Trigonal AlSiS3 from first principles

AlSiS3 was built from InSiS3 (P-31m) by replacing In by Al.

How was it computed?
We optimised the atoms and lattice with plane-wave HSE06+D3 in VASP, keeping the symmetry. For comparison we relaxed it with r2SCAN+D3(BJ) (VASP) and the machine-learned potential PET-OMAD-S+D3(BJ).

Computing times, on virtual CPUs of a shared Intel Xeon server
Method | k-points | One run
HSE06+D3 (VASP) | 2×2×2 | not given
r2SCAN+D3(BJ) (VASP) | 5×5×4 | not given
r2SCAN (GPAW) | 5×5×4 | 3.6 min on 2 CPUs
HLE17 (VASP) | 5×5×4 | not given
DD-r2SCANH (VASP) | 3×3×2 | not given
PET-OMAD-S+D3(BJ) | n/a | under 1 s on 1 CPU
One run is the wall time to compute the 10-atom cell from scratch, at fixed geometry with those k-points, plus any analysis of its bands, orbitals and charges, which differs between methods. One run of DD-r2SCANH (VASP) leaves out the run for its permittivity. Semilocal runs correct the energies, forces and stresses of HSE06+D3 (VASP) for a coarse k-mesh, and a single run's time leaves them out.

The formation energy's elemental references include the S8 molecule. HSE06+D3 (VASP): In tests on layered crystals, this functional mostly had a layer's own lattice within 1%, but put the layers 2 to 3% too far apart. The HSE06+D3 k-mesh is coarse, which can put its gap about 0.1 eV off.

Where are the atoms?
The crystal is trigonal (P-31m). Its primitive cell in extended XYZ format, in Å:
10
Lattice="5.1124 2.9516 0 -5.1124 2.9516 0 0 0 6.5676" pbc="T T T"
Si 0 0 1.098
Si 0 0 5.469
S 1.804 1.042 1.536
S 3.308 1.91 5.032
S -1.804 1.042 1.536
S -3.308 1.91 5.032
S 0 3.82 1.536
S 0 2.083 5.032
Al -1.704 2.952 0
Al 1.704 2.952 0

What does the calculation predict?
Property | HSE06+D3 | r2SCAN+D3(BJ) | PET-OMAD-S+D3(BJ)
Band gap (eV) | 3.30 | 2.56 | n/a
Formation energy (eV/atom) | n/a | −0.983 | −0.953
Volume per atom (Å³) | 19.82 | 19.35 | 18.22
Bulk modulus (GPa) | 35 | 42 | 44
Harmonic-mean electron mass (m_e) | n/a | 0.427 | n/a

In HSE06+D3 the gap is indirect. Rev-vdW-DF2 in the program VASP disagrees on the harmonic-mean electron mass, giving 0.246 m_e.

What is known of its stability?
At 0 K, rev-vdW-DF2 in the program VASP finds no imaginary vibration at the zone centre, though PET-OMAD-S+D3(BJ) finds it unstable, with imaginary vibration in a supercell of 80 atoms (down to 73i cm⁻¹).